Orthorhombic Sn2HfSiO8 from first principles

Sn2HfSiO8 was derived from Sn2GeSiO8 (Cmm2; itself made from SnO2 by substitution) by replacing Ge by Hf.

The geometry is from PBEsol (VASP, 520 eV cutoff) under symmetry constraints. Single-point runs followed with the hybrid HSEsol (VASP). Values from the machine-learned potential SevenNet-0 follow a separate relaxation.

Computing times, on virtual CPUs of a shared server
Method | k-points | One run
PBEsol (VASP) | 8×8×6 | 3.8 min on 2 CPUs
r2SCAN (VASP) | 8×8×6 | 5.8 min on 4 CPUs
HSEsol (VASP) | 4×4×3 | 10 min on 12 CPUs
SevenNet-0 | n/a | under 1 s on 1 CPU
One run is the wall time to compute the 12-atom cell from scratch, at fixed geometry with those k-points, plus any analysis of its bands, orbitals and charges, which differs between methods.

{"space_group": "Cmm2 (No. 35)", "abc_angstrom": [6.556, 6.57, 6.173], "angles": [90, 90, 90], "sites": [["O", "4e", 0, 0.1847, 0.7186], ["O", "4d", 0.3079, 0, 0.0011], ["O", "4e", 0, 0.1843, 0.2769], ["O", "4d", 0.2785, 0, 0.5049], ["Si", "2a", 0, 0, 0.4995], ["Hf", "2b", 0, 0.5, 0.7367], ["Sn", "2a", 0, 0, 0.9985], ["Sn", "2b", 0, 0.5, 0.2622]]}

Hf has 6 O at 2.04 to 2.07 Å; Si has 6 O at 1.82 to 1.83 Å; Sn has 6 O at 2.02 to 2.11 Å.

At 0 K, SevenNet-0 finds no imaginary vibration in a supercell of 48 atoms.

Band gap (eV): PBEsol gives 1.98, HSEsol gives 3.68
Formation energy (eV/atom): PBEsol gives −2.417, SevenNet-0 gives −2.315
Volume per atom (Å³): PBEsol gives 11.08, SevenNet-0 gives 11.37
Bulk modulus (GPa): SevenNet-0 gives 202
Harmonic-mean electron mass (m_e): PBEsol gives 0.312
Harmonic-mean hole mass (m_e): PBEsol gives 1.65

In PBEsol the gap is direct; the valence edge is mainly O p; the conduction edge is mainly Sn s and O s.